Relaxed structures: YAlO3

In YAlO3, every Y atom was replaced by Sc, Ga or Lu. Each began in the structure of YAlO3, and the atoms and the lattice relaxed within its symmetry.

LuAlO3 (I4/mcm), unstable to distortion according to a learned potential, relaxed in PBEsol (VASP):
{"group": "I4/mcm", "cell": {"a": 5.136, "c": 7.318}, "sites": [["Al", "4c", 0, 0, 0], ["Lu", "4b", 0, 0.5, 0.25], ["O", "4a", 0, 0, 0.25], ["O", "8h", 0.1822, 0.3178, 0]]}
